EuNdCo17 (R3m)

The starting structure is that of ErPrCo17 (R3m), with Er replaced by Eu, and Pr replaced by Nd.

Method
VASP relaxed the atoms and the lattice in PBE+U, with PBE PAW potentials (Co, Nd_3, Eu), a 520 eV cutoff, Gaussian smearing of 0.1 eV, U = 6 eV on Eu f and 4×4×4 k-points along the computed cell's own vectors. The spins are collinear and spin–orbit coupling is left out, so no moment has an orbital part. An atom's moment is the part within a sphere round it, so the atoms' moments needn't add up to the cell's. In a test, such moments on V to Ni lay typically 0.2 to 0.4 μB from measured ordered moments.

Computing times, on virtual CPUs of a shared Intel Xeon server
Method | k-points | Work | Runs | Total CPU time
PBE+U (VASP) | 4×4×4 | 1 cell of 19 atoms, relaxed | 3 | 6.7 h
A total includes any relaxation, mostly from another method's geometry, and further runs for band edges, spin states, other properties or references, whose cells and meshes can differ.

The 4f electrons of Nd are frozen in the core, as in Nd³⁺, so no computed moment includes theirs. By Hund's rules the free ion has 3.27 μB, from spin and orbit together, and a crystal's field can lower that. The PBE+U formation energy is against the pure elements, each relaxed by the same method, and has no fitted corrections. In a test on known compounds, such values lay typically 0.05 eV per atom from measured enthalpies, and over 0.18 in one case of ten. It doesn't show whether the crystal is stable against other compounds.

Structure
The crystal is trigonal, R3m (No. 160, hexagonal axes), with a = 8.376 Å, c = 12.173 Å. These and the sites are of the conventional cell, and the computed one has 19 atoms.

Element | Site | Position | Spin moment in PBE+U, without the 4f electrons of Nd (μB)
Co | 18c | 0.2851, 0.0004, 0.0001 | 1.58
Co | 9b | 0.5032, 0.0065, 0.1543 | 1.56
Co | 9b | 0.1637, 0.3274, 0.1786 | 1.56
Co | 9b | 0.3331, 0.1665, 0.1671 | 1.57
Co | 3a | 0, 0, 0.0955 | 1.69
Co | 3a | 0, 0, 0.9040 | 1.66
Nd | 3a | 0, 0, 0.6546 | −0.25
Eu | 3a | 0, 0, 0.3455 | −6.72

Results
Property | Method and value
Net spin moment of the 19-atom cell, without the 4f electrons of Nd | PBE+U gives 18.73 μB
Formation energy | PBE+U gives −0.001 eV/atom
Volume | PBE+U gives 12.98 Å³ per atom

In PBE+U the state given has antiparallel spins that don't cancel, and no gap or one of under 0.1 eV. Its spins started with sizes of 2.5 μB on Co and 7 μB on Eu. The crystal was relaxed from a start with the spin of Eu opposed to those of the 3d metals. No other order was tried, so the true one is left open. The relaxation kept the symmetry of the atoms and their starting spins. Any distortions of under 0.02 Å were then averaged out.